Relaxed structures: HfTi2AlB

In HfTi2AlB, every Hf atom was replaced by Zr, Nb or Ta. Each began in the structure of HfTi2AlB, and the atoms and the lattice relaxed within its symmetry.

HfTi2AlB (P4/mmm), relaxed in LDA (VASP):
{"group": "P4/mmm", "cell": {"a": 4.229, "c": 4.435}, "sites": [["Al", "1c", 0.5, 0.5, 0], ["B", "1b", 0, 0, 0.5], ["Hf", "1a", 0, 0, 0], ["Ti", "2e", 0, 0.5, 0.5]]}

HfTi2AlB (P4/mmm), relaxed in MS-B86bl (VASP):
{"group": "P4/mmm", "cell": {"a": 4.306, "c": 4.497}, "sites": [["Al", "1c", 0.5, 0.5, 0], ["B", "1b", 0, 0, 0.5], ["Hf", "1a", 0, 0, 0], ["Ti", "2e", 0, 0.5, 0.5]]}

HfTi2AlB (P4/mmm), relaxed in HSEsol (our DFT code):
{"group": "P4/mmm", "cell": {"a": 4.248, "c": 4.464}, "sites": [["Al", "1c", 0.5, 0.5, 0], ["B", "1b", 0, 0, 0.5], ["Hf", "1a", 0, 0, 0], ["Ti", "2e", 0, 0.5, 0.5]]}

ZrTi2AlB (P4/mmm), relaxed in PBEsol (our DFT code):
{"group": "P4/mmm", "cell": {"a": 4.273, "c": 4.521}, "sites": [["Al", "1c", 0.5, 0.5, 0], ["B", "1b", 0, 0, 0.5], ["Ti", "2e", 0, 0.5, 0.5], ["Zr", "1a", 0, 0, 0]]}

ZrTi2AlB (P4/mmm), relaxed in LDA (VASP):
{"group": "P4/mmm", "cell": {"a": 4.241, "c": 4.491}, "sites": [["Al", "1c", 0.5, 0.5, 0], ["B", "1b", 0, 0, 0.5], ["Ti", "2e", 0, 0.5, 0.5], ["Zr", "1a", 0, 0, 0]]}

ZrTi2AlB (P4/mmm), relaxed in r2SCAN+SOC (our DFT code):
{"group": "P4/mmm", "cell": {"a": 4.302, "c": 4.553}, "sites": [["Al", "1c", 0.5, 0.5, 0], ["B", "1b", 0, 0, 0.5], ["Ti", "2e", 0, 0.5, 0.5], ["Zr", "1a", 0, 0, 0]]}

ZrTi2AlB (P4/mmm), relaxed in MS-B86bl (VASP):
{"group": "P4/mmm", "cell": {"a": 4.319, "c": 4.567}, "sites": [["Al", "1c", 0.5, 0.5, 0], ["B", "1b", 0, 0, 0.5], ["Ti", "2e", 0, 0.5, 0.5], ["Zr", "1a", 0, 0, 0]]}

ZrTi2AlB (P4/mmm), relaxed in HSE06 (our DFT code):
{"group": "P4/mmm", "cell": {"a": 4.283, "c": 4.539}, "sites": [["Al", "1c", 0.5, 0.5, 0], ["B", "1b", 0, 0, 0.5], ["Ti", "2e", 0, 0.5, 0.5], ["Zr", "1a", 0, 0, 0]]}

ZrTi2AlB (P4/mmm), relaxed in HSEsol (our DFT code):
{"group": "P4/mmm", "cell": {"a": 4.257, "c": 4.512}, "sites": [["Al", "1c", 0.5, 0.5, 0], ["B", "1b", 0, 0, 0.5], ["Ti", "2e", 0, 0.5, 0.5], ["Zr", "1a", 0, 0, 0]]}

NbTi2AlB (P4/mmm), unstable to distortion according to a learned potential, relaxed in PBEsol (our DFT code):
{"group": "P4/mmm", "cell": {"a": 4.214, "c": 4.344}, "sites": [["Al", "1c", 0.5, 0.5, 0], ["B", "1b", 0, 0, 0.5], ["Nb", "1a", 0, 0, 0], ["Ti", "2e", 0, 0.5, 0.5]]}

NbTi2AlB (P4/mmm), unstable to distortion according to a learned potential, relaxed in LDA (VASP):
{"group": "P4/mmm", "cell": {"a": 4.181, "c": 4.317}, "sites": [["Al", "1c", 0.5, 0.5, 0], ["B", "1b", 0, 0, 0.5], ["Nb", "1a", 0, 0, 0], ["Ti", "2e", 0, 0.5, 0.5]]}

NbTi2AlB (P4/mmm), unstable to distortion according to a learned potential, relaxed in r2SCAN+SOC (our DFT code):
{"group": "P4/mmm", "cell": {"a": 4.239, "c": 4.37}, "sites": [["Al", "1c", 0.5, 0.5, 0], ["B", "1b", 0, 0, 0.5], ["Nb", "1a", 0, 0, 0], ["Ti", "2e", 0, 0.5, 0.5]]}

NbTi2AlB (P4/mmm), unstable to distortion according to a learned potential, relaxed in MS-B86bl (VASP):
{"group": "P4/mmm", "cell": {"a": 4.254, "c": 4.378}, "sites": [["Al", "1c", 0.5, 0.5, 0], ["B", "1b", 0, 0, 0.5], ["Nb", "1a", 0, 0, 0], ["Ti", "2e", 0, 0.5, 0.5]]}

NbTi2AlB (P4/mmm), unstable to distortion according to a learned potential, relaxed in HSE06 (our DFT code):
{"group": "P4/mmm", "cell": {"a": 4.222, "c": 4.351}, "sites": [["Al", "1c", 0.5, 0.5, 0], ["B", "1b", 0, 0, 0.5], ["Nb", "1a", 0, 0, 0], ["Ti", "2e", 0, 0.5, 0.5]]}

NbTi2AlB (P4/mmm), unstable to distortion according to a learned potential, relaxed in HSEsol (our DFT code):
{"group": "P4/mmm", "cell": {"a": 4.196, "c": 4.328}, "sites": [["Al", "1c", 0.5, 0.5, 0], ["B", "1b", 0, 0, 0.5], ["Nb", "1a", 0, 0, 0], ["Ti", "2e", 0, 0.5, 0.5]]}

TaTi2AlB (P4/mmm), unstable to distortion according to a learned potential, relaxed in PBEsol (our DFT code):
{"group": "P4/mmm", "cell": {"a": 4.211, "c": 4.326}, "sites": [["Al", "1c", 0.5, 0.5, 0], ["B", "1b", 0, 0, 0.5], ["Ta", "1a", 0, 0, 0], ["Ti", "2e", 0, 0.5, 0.5]]}

TaTi2AlB (P4/mmm), unstable to distortion according to a learned potential, relaxed in LDA (VASP):
{"group": "P4/mmm", "cell": {"a": 4.178, "c": 4.302}, "sites": [["Al", "1c", 0.5, 0.5, 0], ["B", "1b", 0, 0, 0.5], ["Ta", "1a", 0, 0, 0], ["Ti", "2e", 0, 0.5, 0.5]]}

TaTi2AlB (P4/mmm), unstable to distortion according to a learned potential, relaxed in r2SCAN+SOC (our DFT code):
{"group": "P4/mmm", "cell": {"a": 4.235, "c": 4.342}, "sites": [["Al", "1c", 0.5, 0.5, 0], ["B", "1b", 0, 0, 0.5], ["Ta", "1a", 0, 0, 0], ["Ti", "2e", 0, 0.5, 0.5]]}

TaTi2AlB (P4/mmm), unstable to distortion according to a learned potential, relaxed in MS-B86bl (VASP):
{"group": "P4/mmm", "cell": {"a": 4.251, "c": 4.348}, "sites": [["Al", "1c", 0.5, 0.5, 0], ["B", "1b", 0, 0, 0.5], ["Ta", "1a", 0, 0, 0], ["Ti", "2e", 0, 0.5, 0.5]]}

TaTi2AlB (P4/mmm), unstable to distortion according to a learned potential, relaxed in HSE06 (our DFT code):
{"group": "P4/mmm", "cell": {"a": 4.219, "c": 4.34}, "sites": [["Al", "1c", 0.5, 0.5, 0], ["B", "1b", 0, 0, 0.5], ["Ta", "1a", 0, 0, 0], ["Ti", "2e", 0, 0.5, 0.5]]}

TaTi2AlB (P4/mmm), unstable to distortion according to a learned potential, relaxed in HSEsol (our DFT code):
{"group": "P4/mmm", "cell": {"a": 4.192, "c": 4.316}, "sites": [["Al", "1c", 0.5, 0.5, 0], ["B", "1b", 0, 0, 0.5], ["Ta", "1a", 0, 0, 0], ["Ti", "2e", 0, 0.5, 0.5]]}

NbTi2AlB (P4/mmm), held on the lattice of HfTi2AlB, relaxed in r2SCAN (our DFT code):
{"group": "P4/mmm", "cell": {"a": 4.289, "c": 4.492}, "sites": [["Al", "1c", 0.5, 0.5, 0], ["B", "1b", 0, 0, 0.5], ["Nb", "1a", 0, 0, 0], ["Ti", "2e", 0, 0.5, 0.5]]}

NbTi2AlB (P4/mmm), held on the lattice of HfTi2AlB, relaxed in PBEsol (our DFT code):
{"group": "P4/mmm", "cell": {"a": 4.263, "c": 4.467}, "sites": [["Al", "1c", 0.5, 0.5, 0], ["B", "1b", 0, 0, 0.5], ["Nb", "1a", 0, 0, 0], ["Ti", "2e", 0, 0.5, 0.5]]}

NbTi2AlB (P4/mmm), held on the lattice of HfTi2AlB, relaxed in LDA (VASP):
{"group": "P4/mmm", "cell": {"a": 4.229, "c": 4.436}, "sites": [["Al", "1c", 0.5, 0.5, 0], ["B", "1b", 0, 0, 0.5], ["Nb", "1a", 0, 0, 0], ["Ti", "2e", 0, 0.5, 0.5]]}

NbTi2AlB (P4/mmm), held on the lattice of HfTi2AlB, relaxed in r2SCAN+SOC (our DFT code):
{"group": "P4/mmm", "cell": {"a": 4.289, "c": 4.488}, "sites": [["Al", "1c", 0.5, 0.5, 0], ["B", "1b", 0, 0, 0.5], ["Nb", "1a", 0, 0, 0], ["Ti", "2e", 0, 0.5, 0.5]]}

NbTi2AlB (P4/mmm), held on the lattice of HfTi2AlB, relaxed in MS-B86bl (VASP):
{"group": "P4/mmm", "cell": {"a": 4.306, "c": 4.498}, "sites": [["Al", "1c", 0.5, 0.5, 0], ["B", "1b", 0, 0, 0.5], ["Nb", "1a", 0, 0, 0], ["Ti", "2e", 0, 0.5, 0.5]]}

NbTi2AlB (P4/mmm), held on the lattice of HfTi2AlB, relaxed in HSE06 (our DFT code):
{"group": "P4/mmm", "cell": {"a": 4.275, "c": 4.494}, "sites": [["Al", "1c", 0.5, 0.5, 0], ["B", "1b", 0, 0, 0.5], ["Nb", "1a", 0, 0, 0], ["Ti", "2e", 0, 0.5, 0.5]]}

NbTi2AlB (P4/mmm), held on the lattice of HfTi2AlB, relaxed in HSEsol (our DFT code):
{"group": "P4/mmm", "cell": {"a": 4.248, "c": 4.464}, "sites": [["Al", "1c", 0.5, 0.5, 0], ["B", "1b", 0, 0, 0.5], ["Nb", "1a", 0, 0, 0], ["Ti", "2e", 0, 0.5, 0.5]]}
